Relaxed structures: Au3In4

In Au3In4, one Au atom in 12 was replaced by Cu, Ag or Hg. All runs used one cell of 28 atoms, in which the atoms and the lattice relaxed.

Au3In4 (I-43d), relaxed in r2SCAN:
{"group": "I-43d", "cell": {"a": 8.467}, "sites": [["Au", "12a", 0, 0.25, 0.375], ["In", "16c", 0.0776, 0.0776, 0.0776]]}

Au3In4 (I-43d), relaxed in PBEsol:
{"group": "I-43d", "cell": {"a": 8.399}, "sites": [["Au", "12a", 0, 0.25, 0.375], ["In", "16c", 0.0777, 0.0777, 0.0777]]}

Cu substituting for Au in Au3In4 (I-43d), 1 in 12, relaxed in r2SCAN:
{"group": "P-4", "cell": {"a": 8.444, "c": 8.428}, "sites": [["Au", "1a", 0, 0, 0], ["Au", "2g", 0, 0.5, 0.252], ["Au", "4h", 0.1168, 0.252, 0.6232], ["Au", "4h", 0.2511, 0.6249, 0.8804], ["Cu", "1d", 0.5, 0.5, 0.5], ["In", "4h", 0.0759, 0.173, 0.2962], ["In", "4h", 0.0787, 0.3285, 0.9524], ["In", "4h", 0.1814, 0.576, 0.5486], ["In", "4h", 0.3309, 0.5776, 0.2111]]}

Cu substituting for Au in Au3In4 (I-43d), 1 in 12, relaxed in PBEsol:
{"group": "P-4", "cell": {"a": 8.377, "c": 8.367}, "sites": [["Au", "1a", 0, 0, 0], ["Au", "2g", 0, 0.5, 0.252], ["Au", "4h", 0.1178, 0.2518, 0.6231], ["Au", "4h", 0.2511, 0.6245, 0.8802], ["Cu", "1d", 0.5, 0.5, 0.5], ["In", "4h", 0.0761, 0.173, 0.2962], ["In", "4h", 0.0785, 0.3283, 0.9523], ["In", "4h", 0.1814, 0.5761, 0.5486], ["In", "4h", 0.3305, 0.5772, 0.2106]]}

Ag substituting for Au in Au3In4 (I-43d), 1 in 12, relaxed in r2SCAN:
{"group": "P-4", "cell": {"a": 8.476, "c": 8.467}, "sites": [["Ag", "1d", 0.5, 0.5, 0.5], ["Au", "1a", 0, 0, 0], ["Au", "2g", 0, 0.5, 0.2455], ["Au", "4h", 0.127, 0.251, 0.6243], ["Au", "4h", 0.2507, 0.6263, 0.8712], ["In", "4h", 0.0766, 0.3275, 0.9516], ["In", "4h", 0.077, 0.1716, 0.2974], ["In", "4h", 0.1687, 0.5791, 0.5444], ["In", "4h", 0.3273, 0.5792, 0.1987]]}

Ag substituting for Au in Au3In4 (I-43d), 1 in 12, relaxed in PBEsol:
{"group": "P-4", "cell": {"a": 8.406, "c": 8.401}, "sites": [["Ag", "1d", 0.5, 0.5, 0.5], ["Au", "1a", 0, 0, 0], ["Au", "2g", 0, 0.5, 0.2468], ["Au", "4h", 0.1266, 0.2512, 0.6247], ["Au", "4h", 0.2502, 0.6258, 0.8719], ["In", "4h", 0.077, 0.1717, 0.2976], ["In", "4h", 0.077, 0.3275, 0.9521], ["In", "4h", 0.1698, 0.5789, 0.5448], ["In", "4h", 0.3275, 0.5786, 0.1994]]}

Hg substituting for Au in Au3In4 (I-43d), 1 in 12, relaxed in r2SCAN:
{"group": "P-4", "cell": {"a": 8.513, "c": 8.508}, "sites": [["Au", "1a", 0, 0, 0], ["Au", "2g", 0, 0.5, 0.2437], ["Au", "4h", 0.1325, 0.2519, 0.6284], ["Au", "4h", 0.2522, 0.6265, 0.8607], ["Hg", "1d", 0.5, 0.5, 0.5], ["In", "4h", 0.0707, 0.3259, 0.953], ["In", "4h", 0.0772, 0.1715, 0.3009], ["In", "4h", 0.1617, 0.5819, 0.5402], ["In", "4h", 0.323, 0.5815, 0.1846]]}

Hg substituting for Au in Au3In4 (I-43d), 1 in 12, relaxed in PBEsol:
{"group": "P-4", "cell": {"a": 8.439, "c": 8.439}, "sites": [["Au", "1a", 0, 0, 0], ["Au", "2g", 0, 0.5, 0.2446], ["Au", "4h", 0.1319, 0.2525, 0.6291], ["Au", "4h", 0.2505, 0.6257, 0.8609], ["Hg", "1d", 0.5, 0.5, 0.5], ["In", "4h", 0.0723, 0.3261, 0.9541], ["In", "4h", 0.0773, 0.171, 0.3014], ["In", "4h", 0.1624, 0.5817, 0.5397], ["In", "4h", 0.3234, 0.5805, 0.1851]]}
